Relaxed structures: Y2RePt3Si4

In Y2RePt3Si4, every Y atom was replaced by Sc or Dy. Each began in the structure of Y2RePt3Si4, and the atoms and the lattice relaxed within its symmetry.

Y2RePt3Si4 (P-4m2), relaxed in PBEsol (our DFT code):
{"group": "P-4m2", "cell": {"a": 4.15, "c": 9.781}, "sites": [["Pt", "1b", 0.5, 0.5, 0], ["Pt", "2g", 0, 0.5, 0.6258], ["Re", "1a", 0, 0, 0], ["Si", "1c", 0.5, 0.5, 0.5], ["Si", "1d", 0, 0, 0.5], ["Si", "2g", 0, 0.5, 0.8709], ["Y", "2g", 0, 0.5, 0.2539]]}

Y2RePt3Si4 (P-4m2), relaxed in WC (Quantum ESPRESSO):
{"group": "P-4m2", "cell": {"a": 4.158, "c": 9.801}, "sites": [["Pt", "1b", 0.5, 0.5, 0], ["Pt", "2g", 0, 0.5, 0.6258], ["Re", "1a", 0, 0, 0], ["Si", "1c", 0.5, 0.5, 0.5], ["Si", "1d", 0, 0, 0.5], ["Si", "2g", 0, 0.5, 0.8708], ["Y", "2g", 0, 0.5, 0.2535]]}

Y2RePt3Si4 (P-4m2), relaxed in MS0 (VASP):
{"group": "P-4m2", "cell": {"a": 4.153, "c": 9.816}, "sites": [["Pt", "1b", 0.5, 0.5, 0], ["Pt", "2g", 0, 0.5, 0.6255], ["Re", "1a", 0, 0, 0], ["Si", "1c", 0.5, 0.5, 0.5], ["Si", "1d", 0, 0, 0.5], ["Si", "2g", 0, 0.5, 0.8712], ["Y", "2g", 0, 0.5, 0.2535]]}

Y2RePt3Si4 (P-4m2), relaxed in HSE12 (our DFT code):
{"group": "P-4m2", "cell": {"a": 4.155, "c": 9.799}, "sites": [["Pt", "1b", 0.5, 0.5, 0], ["Pt", "2g", 0, 0.5, 0.6255], ["Re", "1a", 0, 0, 0], ["Si", "1c", 0.5, 0.5, 0.5], ["Si", "1d", 0, 0, 0.5], ["Si", "2g", 0, 0.5, 0.8726], ["Y", "2g", 0, 0.5, 0.2553]]}

Y2RePt3Si4 (P-4m2), relaxed in LDA (SIESTA):
{"group": "P-4m2", "cell": {"a": 4.132, "c": 9.744}, "sites": [["Pt", "1b", 0.5, 0.5, 0], ["Pt", "2g", 0, 0.5, 0.6265], ["Re", "1a", 0, 0, 0], ["Si", "1c", 0.5, 0.5, 0.5], ["Si", "1d", 0, 0, 0.5], ["Si", "2g", 0, 0.5, 0.8707], ["Y", "2g", 0, 0.5, 0.2535]]}

Sc2RePt3Si4 (P-4m2), relaxed in WC (Quantum ESPRESSO):
{"group": "P-4m2", "cell": {"a": 4.072, "c": 9.798}, "sites": [["Pt", "1b", 0.5, 0.5, 0], ["Pt", "2g", 0, 0.5, 0.6299], ["Re", "1a", 0, 0, 0], ["Sc", "2g", 0, 0.5, 0.2464], ["Si", "1c", 0.5, 0.5, 0.5], ["Si", "1d", 0, 0, 0.5], ["Si", "2g", 0, 0.5, 0.8686]]}

Sc2RePt3Si4 (P-4m2), relaxed in MS0 (VASP):
{"group": "P-4m2", "cell": {"a": 4.066, "c": 9.79}, "sites": [["Pt", "1b", 0.5, 0.5, 0], ["Pt", "2g", 0, 0.5, 0.6296], ["Re", "1a", 0, 0, 0], ["Sc", "2g", 0, 0.5, 0.2471], ["Si", "1c", 0.5, 0.5, 0.5], ["Si", "1d", 0, 0, 0.5], ["Si", "2g", 0, 0.5, 0.8691]]}

Sc2RePt3Si4 (P-4m2), relaxed in r2SCAN (VASP):
{"group": "P-4m2", "cell": {"a": 4.082, "c": 9.821}, "sites": [["Pt", "1b", 0.5, 0.5, 0], ["Pt", "2g", 0, 0.5, 0.6299], ["Re", "1a", 0, 0, 0], ["Sc", "2g", 0, 0.5, 0.2467], ["Si", "1c", 0.5, 0.5, 0.5], ["Si", "1d", 0, 0, 0.5], ["Si", "2g", 0, 0.5, 0.8693]]}

Sc2RePt3Si4 (P-4m2), relaxed in HSE06 (our DFT code):
{"group": "P-4m2", "cell": {"a": 4.07, "c": 9.794}, "sites": [["Pt", "1b", 0.5, 0.5, 0], ["Pt", "2g", 0, 0.5, 0.6301], ["Re", "1a", 0, 0, 0], ["Sc", "2g", 0, 0.5, 0.2481], ["Si", "1c", 0.5, 0.5, 0.5], ["Si", "1d", 0, 0, 0.5], ["Si", "2g", 0, 0.5, 0.87]]}

Sc2RePt3Si4 (P-4m2), relaxed in HSE12 (our DFT code):
{"group": "P-4m2", "cell": {"a": 4.064, "c": 9.787}, "sites": [["Pt", "1b", 0.5, 0.5, 0], ["Pt", "2g", 0, 0.5, 0.6302], ["Re", "1a", 0, 0, 0], ["Sc", "2g", 0, 0.5, 0.2485], ["Si", "1c", 0.5, 0.5, 0.5], ["Si", "1d", 0, 0, 0.5], ["Si", "2g", 0, 0.5, 0.8702]]}

Sc2RePt3Si4 (P-4m2), relaxed in LDA (SIESTA):
{"group": "P-4m2", "cell": {"a": 4.045, "c": 9.739}, "sites": [["Pt", "1b", 0.5, 0.5, 0], ["Pt", "2g", 0, 0.5, 0.6305], ["Re", "1a", 0, 0, 0], ["Sc", "2g", 0, 0.5, 0.2466], ["Si", "1c", 0.5, 0.5, 0.5], ["Si", "1d", 0, 0, 0.5], ["Si", "2g", 0, 0.5, 0.8686]]}

Dy2RePt3Si4 (P-4m2), spin-polarized, relaxed in r2SCAN (VASP):
{"group": "P-4m2", "cell": {"a": 4.179, "c": 9.834}, "sites": [["Dy", "2g", 0, 0.5, 0.2539], ["Pt", "1b", 0.5, 0.5, 0], ["Pt", "2g", 0, 0.5, 0.6254], ["Re", "1a", 0, 0, 0], ["Si", "1c", 0.5, 0.5, 0.5], ["Si", "1d", 0, 0, 0.5], ["Si", "2g", 0, 0.5, 0.872]]}

Dy2RePt3Si4 (P-4m2), spin-polarized, relaxed in HSE06 (our DFT code):
{"group": "P-4m2", "cell": {"a": 4.164, "c": 9.797}, "sites": [["Dy", "2g", 0, 0.5, 0.2551], ["Pt", "1b", 0.5, 0.5, 0], ["Pt", "2g", 0, 0.5, 0.6252], ["Re", "1a", 0, 0, 0], ["Si", "1c", 0.5, 0.5, 0.5], ["Si", "1d", 0, 0, 0.5], ["Si", "2g", 0, 0.5, 0.8722]]}

Dy2RePt3Si4 (P-4m2), spin-polarized, relaxed in HSE12 (our DFT code):
{"group": "P-4m2", "cell": {"a": 4.16, "c": 9.788}, "sites": [["Dy", "2g", 0, 0.5, 0.2555], ["Pt", "1b", 0.5, 0.5, 0], ["Pt", "2g", 0, 0.5, 0.6252], ["Re", "1a", 0, 0, 0], ["Si", "1c", 0.5, 0.5, 0.5], ["Si", "1d", 0, 0, 0.5], ["Si", "2g", 0, 0.5, 0.8725]]}

Sc2RePt3Si4 (P-4m2), held on the lattice of Y2RePt3Si4, relaxed in PBEsol (our DFT code):
{"group": "P-4m2", "cell": {"a": 4.15, "c": 9.781}, "sites": [["Pt", "1b", 0.5, 0.5, 0], ["Pt", "2g", 0, 0.5, 0.6276], ["Re", "1a", 0, 0, 0], ["Sc", "2g", 0, 0.5, 0.2479], ["Si", "1c", 0.5, 0.5, 0.5], ["Si", "1d", 0, 0, 0.5], ["Si", "2g", 0, 0.5, 0.8703]]}

Sc2RePt3Si4 (P-4m2), held on the lattice of Y2RePt3Si4, relaxed in MS0 (VASP):
{"group": "P-4m2", "cell": {"a": 4.153, "c": 9.814}, "sites": [["Pt", "1b", 0.5, 0.5, 0], ["Pt", "2g", 0, 0.5, 0.6275], ["Re", "1a", 0, 0, 0], ["Sc", "2g", 0, 0.5, 0.2467], ["Si", "1c", 0.5, 0.5, 0.5], ["Si", "1d", 0, 0, 0.5], ["Si", "2g", 0, 0.5, 0.8706]]}

Sc2RePt3Si4 (P-4m2), held on the lattice of Y2RePt3Si4, relaxed in r2SCAN (VASP):
{"group": "P-4m2", "cell": {"a": 4.171, "c": 9.839}, "sites": [["Pt", "1b", 0.5, 0.5, 0], ["Pt", "2g", 0, 0.5, 0.6276], ["Re", "1a", 0, 0, 0], ["Sc", "2g", 0, 0.5, 0.2474], ["Si", "1c", 0.5, 0.5, 0.5], ["Si", "1d", 0, 0, 0.5], ["Si", "2g", 0, 0.5, 0.8708]]}

Sc2RePt3Si4 (P-4m2), held on the lattice of Y2RePt3Si4, relaxed in HSE06 (our DFT code):
{"group": "P-4m2", "cell": {"a": 4.16, "c": 9.814}, "sites": [["Pt", "1b", 0.5, 0.5, 0], ["Pt", "2g", 0, 0.5, 0.6276], ["Re", "1a", 0, 0, 0], ["Sc", "2g", 0, 0.5, 0.249], ["Si", "1c", 0.5, 0.5, 0.5], ["Si", "1d", 0, 0, 0.5], ["Si", "2g", 0, 0.5, 0.8716]]}

Sc2RePt3Si4 (P-4m2), held on the lattice of Y2RePt3Si4, relaxed in HSE12 (our DFT code):
{"group": "P-4m2", "cell": {"a": 4.154, "c": 9.804}, "sites": [["Pt", "1b", 0.5, 0.5, 0], ["Pt", "2g", 0, 0.5, 0.6277], ["Re", "1a", 0, 0, 0], ["Sc", "2g", 0, 0.5, 0.2495], ["Si", "1c", 0.5, 0.5, 0.5], ["Si", "1d", 0, 0, 0.5], ["Si", "2g", 0, 0.5, 0.8718]]}
